Relaxed structures: TiTa2Ru6Al3

The amount of W in TiTa2Ru6Al3 was varied, by putting it in place of one Ta atom in cells of 48 and 24 atoms. In each cell the atoms and the lattice relaxed.

TiTa2Ru6Al3 (P-3m1), relaxed in PBEsol:
{"group": "P-3m1", "cell": {"a": 4.308, "c": 10.552}, "sites": [["Al", "1b", 0, 0, 0.5], ["Al", "2d", "1/3", "2/3", 0.8373], ["Ru", "2c", 0, 0, 0.2494], ["Ru", "2d", "1/3", "2/3", 0.0828], ["Ru", "2d", "1/3", "2/3", 0.5835], ["Ta", "2d", "1/3", "2/3", 0.3305], ["Ti", "1a", 0, 0, 0]]}

TiTa2Ru6Al3 (P-3m1), relaxed in r2SCAN+SOC:
{"group": "P-3m1", "cell": {"a": 4.326, "c": 10.59}, "sites": [["Al", "1b", 0, 0, 0.5], ["Al", "2d", "1/3", "2/3", 0.8372], ["Ru", "2c", 0, 0, 0.2496], ["Ru", "2d", "1/3", "2/3", 0.083], ["Ru", "2d", "1/3", "2/3", 0.5835], ["Ta", "2d", "1/3", "2/3", 0.3307], ["Ti", "1a", 0, 0, 0]]}

TiTa2Ru6Al3 (P-3m1), relaxed in HSE06:
{"group": "P-3m1", "cell": {"a": 4.314, "c": 10.546}, "sites": [["Al", "1b", 0, 0, 0.5], ["Al", "2d", "1/3", "2/3", 0.8375], ["Ru", "2c", 0, 0, 0.2495], ["Ru", "2d", "1/3", "2/3", 0.0829], ["Ru", "2d", "1/3", "2/3", 0.5836], ["Ta", "2d", "1/3", "2/3", 0.3305], ["Ti", "1a", 0, 0, 0]]}

W substituting for Ta in TiTa2Ru6Al3 (P-3m1), 12.5% W, relaxed in r2SCAN:
{"group": "P3m1", "cell": {"a": 8.648, "c": 10.579}, "sites": [["Al", "1a", 0, 0, 0.1627], ["Al", "1b", "1/3", "2/3", 0.8371], ["Al", "1c", "2/3", "1/3", 0.5002], ["Al", "3d", 0.1669, 0.3337, 0.4997], ["Al", "3d", 0.3343, 0.1671, 0.8376], ["Al", "3d", 0.5, 0.0001, 0.1626], ["Ru", "1a", 0, 0, 0.4193], ["Ru", "1a", 0, 0, 0.914], ["Ru", "1b", "1/3", "2/3", 0.0829], ["Ru", "1b", "1/3", "2/3", 0.584], ["Ru", "1c", "2/3", "1/3", 0.2498], ["Ru", "1c", "2/3", "1/3", 0.7498], ["Ru", "3d", 0.0004, 0.5002, 0.9165], ["Ru", "3d", 0.165, 0.3299, 0.7492], ["Ru", "3d", 0.1665, 0.3331, 0.2498], ["Ru", "3d", 0.33, 0.165, 0.5845], ["Ru", "3d", 0.3329, 0.1664, 0.0828], ["Ru", "3d", 0.5001, 0.0003, 0.417], ["Ta", "1b", "1/3", "2/3", 0.3306], ["Ta", "3d", 0, 0.5, 0.6693], ["Ta", "3d", 0.3333, 0.1666, 0.3307], ["Ti", "1c", "2/3", "1/3", 0.0001], ["Ti", "3d", 0.1668, 0.3336, 0.0001], ["W", "1a", 0, 0, 0.6702]]}

W substituting for Ta in TiTa2Ru6Al3 (P-3m1), 12.5% W, relaxed in PBEsol:
{"group": "P3m1", "cell": {"a": 8.614, "c": 10.538}, "sites": [["Al", "1a", 0, 0, 0.1626], ["Al", "1b", "1/3", "2/3", 0.8371], ["Al", "1c", "2/3", "1/3", 0.5003], ["Al", "3d", 0.1669, 0.3337, 0.4997], ["Al", "3d", 0.3343, 0.1671, 0.8376], ["Al", "3d", 0.5, 0.0001, 0.1626], ["Ru", "1a", 0, 0, 0.4193], ["Ru", "1a", 0, 0, 0.9143], ["Ru", "1b", "1/3", "2/3", 0.0827], ["Ru", "1b", "1/3", "2/3", 0.584], ["Ru", "1c", "2/3", "1/3", 0.2496], ["Ru", "1c", "2/3", "1/3", 0.75], ["Ru", "3d", 0.0004, 0.5002, 0.9166], ["Ru", "3d", 0.165, 0.33, 0.7494], ["Ru", "3d", 0.1665, 0.3331, 0.2496], ["Ru", "3d", 0.33, 0.165, 0.5845], ["Ru", "3d", 0.3329, 0.1664, 0.0826], ["Ru", "3d", 0.5001, 0.0003, 0.417], ["Ta", "1b", "1/3", "2/3", 0.3305], ["Ta", "3d", 0, 0.5, 0.6694], ["Ta", "3d", 0.3333, 0.1666, 0.3306], ["Ti", "1c", "2/3", "1/3", 0.0001], ["Ti", "3d", 0.1668, 0.3336, 0.0001], ["W", "1a", 0, 0, 0.6705]]}

W substituting for Ta in TiTa2Ru6Al3 (P-3m1), 12.5% W, relaxed in r2SCAN+SOC:
{"group": "P3m1", "cell": {"a": 8.647, "c": 10.579}, "sites": [["Al", "1a", 0, 0, 0.1627], ["Al", "1b", "1/3", "2/3", 0.837], ["Al", "1c", "2/3", "1/3", 0.5002], ["Al", "3d", 0.1669, 0.3337, 0.4996], ["Al", "3d", 0.3343, 0.1671, 0.8375], ["Al", "3d", 0.5, 0.0001, 0.1627], ["Ru", "1a", 0, 0, 0.4193], ["Ru", "1a", 0, 0, 0.914], ["Ru", "1b", "1/3", "2/3", 0.083], ["Ru", "1b", "1/3", "2/3", 0.584], ["Ru", "1c", "2/3", "1/3", 0.2499], ["Ru", "1c", "2/3", "1/3", 0.7498], ["Ru", "3d", 0.0003, 0.5002, 0.9164], ["Ru", "3d", 0.165, 0.33, 0.7491], ["Ru", "3d", 0.1665, 0.3331, 0.2499], ["Ru", "3d", 0.33, 0.165, 0.5845], ["Ru", "3d", 0.3329, 0.1665, 0.0829], ["Ru", "3d", 0.5001, 0.0003, 0.417], ["Ta", "1b", "1/3", "2/3", 0.3307], ["Ta", "3d", 0, 0.5, 0.6693], ["Ta", "3d", 0.3333, 0.1666, 0.3307], ["Ti", "1c", "2/3", "1/3", 0.0001], ["Ti", "3d", 0.1668, 0.3335, 0.0001], ["W", "1a", 0, 0, 0.6701]]}

W substituting for Ta in TiTa2Ru6Al3 (P-3m1), 12.5% W, relaxed in HSE06:
{"group": "P3m1", "cell": {"a": 8.618, "c": 10.54}, "sites": [["Al", "1a", 0, 0, 0.1623], ["Al", "1b", "1/3", "2/3", 0.8374], ["Al", "1c", "2/3", "1/3", 0.5003], ["Al", "3d", 0.1669, 0.3337, 0.4996], ["Al", "3d", 0.3343, 0.1672, 0.8379], ["Al", "3d", 0.5001, 0.0001, 0.1623], ["Ru", "1a", 0, 0, 0.4194], ["Ru", "1a", 0, 0, 0.9138], ["Ru", "1b", "1/3", "2/3", 0.0828], ["Ru", "1b", "1/3", "2/3", 0.584], ["Ru", "1c", "2/3", "1/3", 0.2498], ["Ru", "1c", "2/3", "1/3", 0.7499], ["Ru", "3d", 0.0003, 0.5002, 0.9165], ["Ru", "3d", 0.1649, 0.3298, 0.7492], ["Ru", "3d", 0.1665, 0.3331, 0.2498], ["Ru", "3d", 0.3299, 0.1649, 0.5846], ["Ru", "3d", 0.3329, 0.1664, 0.0828], ["Ru", "3d", 0.5001, 0.0002, 0.417], ["Ta", "1b", "1/3", "2/3", 0.3305], ["Ta", "3d", 0, 0.5, 0.6694], ["Ta", "3d", 0.3333, 0.1666, 0.3305], ["Ti", "1c", "2/3", "1/3", 0], ["Ti", "3d", 0.1668, 0.3336, 0.0001], ["W", "1a", 0, 0, 0.6704]]}

W substituting for Ta in TiTa2Ru6Al3 (P-3m1), 25% W, relaxed in r2SCAN:
24
Lattice="4.3203 0 0 -2.1602 3.7415 0 0 0 21.1451" pbc="T T T"
Ti 0 0 0
Ru 0 2.494 0.902
Al 2.16 1.247 1.728
Ru 0 0 2.674
Ta 0 2.494 3.495
Ru 2.16 1.247 4.464
Al 0 0 5.284
Ru 0 2.494 6.211
W 2.16 1.247 7.084
Ru 0 0 7.886
Al 0 2.494 8.853
Ru 2.16 1.247 9.633
Ti 0 0 10.579
Ru 0 2.494 11.42
Al 2.16 1.247 12.281
Ru 0 0 13.186
Ta 0 2.494 14.067
Ru 2.16 1.247 14.964
Al 0 0 15.854
Ru 0 2.494 16.735
Ta 2.16 1.247 17.649
Ru 0 0 18.511
Al 0 2.494 19.431
Ru 2.16 1.247 20.278

W substituting for Ta in TiTa2Ru6Al3 (P-3m1), 25% W, relaxed in PBEsol:
24
Lattice="4.304 0 0 -2.152 3.7273 0 0 0 21.0586" pbc="T T T"
Ti 0 0 0
Ru 0 2.485 0.896
Al 2.152 1.242 1.722
Ru 0 0 2.66
Ta 0 2.485 3.48
Ru 2.152 1.242 4.445
Al 0 0 5.263
Ru 0 2.485 6.185
W 2.152 1.242 7.056
Ru 0 0 7.857
Al 0 2.485 8.815
Ru 2.152 1.242 9.596
Ti 0 0 10.536
Ru 0 2.485 11.372
Al 2.152 1.242 12.228
Ru 0 0 13.131
Ta 0 2.485 14.009
Ru 2.152 1.242 14.902
Al 0 0 15.789
Ru 0 2.485 16.667
Ta 2.152 1.242 17.578
Ru 0 0 18.436
Al 0 2.485 19.352
Ru 2.152 1.242 20.197

W substituting for Ta in TiTa2Ru6Al3 (P-3m1), 25% W, relaxed in r2SCAN+SOC:
24
Lattice="4.3199 0 0 -2.1599 3.7411 0 0 0 21.145" pbc="T T T"
Ti 0 0 0
Ru 0 2.494 0.903
Al 2.16 1.247 1.728
Ru 0 0 2.674
Ta 0 2.494 3.496
Ru 2.16 1.247 4.464
Al 0 0 5.283
Ru 0 2.494 6.211
W 2.16 1.247 7.083
Ru 0 0 7.886
Al 0 2.494 8.853
Ru 2.16 1.247 9.633
Ti 0 0 10.579
Ru 0 2.494 11.421
Al 2.16 1.247 12.281
Ru 0 0 13.187
Ta 0 2.494 14.068
Ru 2.16 1.247 14.964
Al 0 0 15.854
Ru 0 2.494 16.735
Ta 2.16 1.247 17.649
Ru 0 0 18.51
Al 0 2.494 19.43
Ru 2.16 1.247 20.277

W substituting for Ta in TiTa2Ru6Al3 (P-3m1), 25% W, relaxed in HSE06:
24
Lattice="4.303 0 0 -2.1515 3.7265 0 0 0 21.0774" pbc="T T T"
Ti 0 0 0
Ru 0 2.484 0.902
Al 2.152 1.242 1.717
Ru 0 0 2.668
Ta 0 2.484 3.484
Ru 2.152 1.242 4.453
Al 0 0 5.267
Ru 0 2.484 6.194
W 2.152 1.242 7.062
Ru 0 0 7.86
Al 0 2.484 8.829
Ru 2.152 1.242 9.599
Ti 0 0 10.545
Ru 0 2.484 11.381
Al 2.152 1.242 12.236
Ru 0 0 13.141
Ta 0 2.484 14.021
Ru 2.152 1.242 14.915
Al 0 0 15.803
Ru 0 2.484 16.68
Ta 2.152 1.242 17.594
Ru 0 0 18.453
Al 0 2.484 19.374
Ru 2.152 1.242 20.213
